Relaxed structures: BaCu2SnSe4

Biaxial strain was applied to BaCu2SnSe4 in the (001) plane. Positive strain is tensile. The atoms and the rest of the lattice relaxed, so that the only stress is the imposed one.

BaCu2SnSe4 (Ama2), relaxed in PBE (VASP):
{"group": "Ama2", "cell": {"a": 11.228, "b": 11.453, "c": 6.853}, "sites": [["Ba", "4a", 0, 0, 0.6329], ["Cu", "8c", 0.1295, 0.2792, 0.7284], ["Se", "4b", 0.25, 0.1135, 0.8566], ["Se", "4b", 0.25, 0.4378, 0.8779], ["Se", "8c", 0.0687, 0.2543, 0.3874], ["Sn", "4b", 0.25, 0.1482, 0.2305]]}

BaCu2SnSe4 (Ama2), -1% biaxial strain in the (001) plane, relaxed in PBE (VASP):
{"group": "Ama2", "cell": {"a": 11.116, "b": 11.337, "c": 6.897}, "sites": [["Ba", "4a", 0, 0, 0.6311], ["Cu", "8c", 0.1292, 0.2787, 0.728], ["Se", "4b", 0.25, 0.1112, 0.8584], ["Se", "4b", 0.25, 0.4381, 0.878], ["Se", "8c", 0.0686, 0.2563, 0.3886], ["Sn", "4b", 0.25, 0.1493, 0.229]]}

BaCu2SnSe4 (Ama2), -2% biaxial strain in the (001) plane, relaxed in PBE (VASP):
{"group": "Ama2", "cell": {"a": 11.004, "b": 11.222, "c": 6.942}, "sites": [["Ba", "4a", 0, 0, 0.6291], ["Cu", "8c", 0.1289, 0.2782, 0.7276], ["Se", "4b", 0.25, 0.109, 0.8603], ["Se", "4b", 0.25, 0.4385, 0.8778], ["Se", "8c", 0.0685, 0.2585, 0.3898], ["Sn", "4b", 0.25, 0.1506, 0.2276]]}

BaCu2SnSe4 (Ama2), -3% biaxial strain in the (001) plane, relaxed in PBE (VASP):
{"group": "Ama2", "cell": {"a": 10.891, "b": 11.108, "c": 6.988}, "sites": [["Ba", "4a", 0, 0, 0.6272], ["Cu", "8c", 0.1286, 0.278, 0.727], ["Se", "4b", 0.25, 0.1069, 0.8623], ["Se", "4b", 0.25, 0.4389, 0.8774], ["Se", "8c", 0.0684, 0.2607, 0.3912], ["Sn", "4b", 0.25, 0.152, 0.2263]]}

BaCu2SnSe4 (Ama2), -3% biaxial strain in the (001) plane, other dimensions held, relaxed in PBE (VASP):
{"group": "Ama2", "cell": {"a": 10.891, "b": 11.108, "c": 6.854}, "sites": [["Ba", "4a", 0, 0, 0.6265], ["Cu", "8c", 0.1291, 0.2786, 0.7294], ["Se", "4b", 0.25, 0.1049, 0.8579], ["Se", "4b", 0.25, 0.4389, 0.8811], ["Se", "8c", 0.0686, 0.261, 0.3899], ["Sn", "4b", 0.25, 0.1515, 0.2255]]}
